Trigonal HfMo2ReS8 from first principles

This crystal was built from TiMo2ReS8 (P3m1; itself made from MoS2 by substitution) by replacing Ti by Hf.

How was it computed?
We optimised the atoms and lattice with plane-wave PBE+D3(BJ) in GPAW, keeping the symmetry.

Computing times, on virtual CPUs of a shared server
Method | k-points | One run
PBE+D3(BJ) (GPAW) | 12×12×2 | 5.3 min on 8 CPUs
One run is the wall time to compute the 12-atom cell from scratch, at fixed geometry with those k-points, plus any analysis of its bands, orbitals and charges, which differs between methods.

A machine-learned potential finds that this structure, once disturbed, distorts and gains at least 14 meV per atom. The density of states is a broadened average over interpolated bands, and can be 20% or more from the value at the Fermi level itself. The formation energy's elemental references include the S8 molecule. The spins were started parallel, and another order may lie lower.

Where are the atoms?
data_HfMo2ReS8
_symmetry_space_group_name_H-M 'P3m1'
_symmetry_Int_Tables_number 156
_cell_length_a 3.256
_cell_length_b 3.256
_cell_length_c 23.803
_cell_angle_alpha 90
_cell_angle_beta 90
_cell_angle_gamma 120
loop_
_atom_site_label
_atom_site_fract_x
_atom_site_fract_y
_atom_site_fract_z
S1 0.6667 0.3333 0.3122
S2 0.3333 0.6667 0.1913
S3 0.6667 0.3333 0.4365
S4 0.3333 0.6667 0.0626
S5 0.6667 0.3333 0.8124
S6 0.3333 0.6667 0.6909
S7 0.6667 0.3333 0.9411
S8 0.3333 0.6667 0.5529
Hf1 0.6667 0.3333 0.6223
Mo1 0.6667 0.3333 0.127
Mo2 0.3333 0.6667 0.8768
Re1 0.3333 0.6667 0.3741

What does the calculation predict?
Method | Formation energy (eV/atom) | Spin moment per atom (μB) | Volume per atom (Å³) | Density of states within 0.4 eV of E_F (states/eV per atom)
PBE+D3(BJ) | −0.930 | 0.04 | 18.21 | 0.27

It has no band gap in PBE+D3(BJ), and the states at the Fermi level are mainly Re d.